Computed properties of LaFeTi2O6 (I-42m)

LaFeTi2O6 was built from LaYAl2O6 (I-42m; itself made from LaAlO3 by substitution) by replacing Al by Sc, then replacing Y by Fe, then replacing Sc by Ti.

We optimised the atoms and lattice with plane-wave PBEsol in VASP, keeping the symmetry. We then ran PBE+U (GPAW; U = 4.0 eV on Fe 3d) on the result. For comparison we relaxed it with the machine-learned potential MACE-MPA-0.

Computing times, on virtual CPUs of a shared server
Method | k-points | One run
PBEsol (VASP) | 8×8×8 | not given
PBE+U (GPAW) | 8×8×8 | 5.4 min on 8 CPUs
r2SCAN (VASP) | 8×8×8 | not given
MACE-MPA-0 | n/a | under 1 s on 1 CPU
One run is the wall time to compute the 10-atom cell from scratch, at fixed geometry with those k-points, plus any analysis of its bands, orbitals and charges, which differs between methods.

A machine-learned potential finds that this structure, once disturbed, distorts and gains at least 37 meV per atom. The density of states is a broadened average over interpolated bands, and can be 20% or more from the value at the Fermi level itself. PBEsol often misses the gap of magnetic compounds like this one. The spins were started parallel, and another order may lie lower.

The crystal is tetragonal (I-42m). Its primitive cell in POSCAR format:
LaFeTi2O6
1.0
-2.668 2.668 3.8694
2.668 -2.668 3.8694
2.668 2.668 -3.8694
O Ti Fe La
6 2 1 1
Direct
0.5959 0.5959 0.6448
0.9511 0.9511 0.3552
0.0489 0.4041 0
0.4041 0.0489 0
0.5 0 0.5
0 0.5 0.5
0.75 0.25 0.5
0.25 0.75 0.5
0 0 0
0.5 0.5 0

At 0 K, MACE-MPA-0 finds it unstable, with imaginary vibration at the zone centre (down to 153i cm⁻¹).

Formation energy (eV/atom): PBEsol gives −2.740
Spin moment per atom (μB): PBEsol gives 0.33, PBE+U gives 0.38
Volume per atom (Å³): PBEsol gives 11.02, MACE-MPA-0 gives 11.68
Density of states at E_F (states/eV per atom): PBEsol gives 0.51, PBE+U gives 0.38

It has no band gap in PBEsol, and the states at the Fermi level are mainly Ti d and Fe d. Local-orbital PBE in the program CP2K has no result, as it didn't converge within the allowed steps.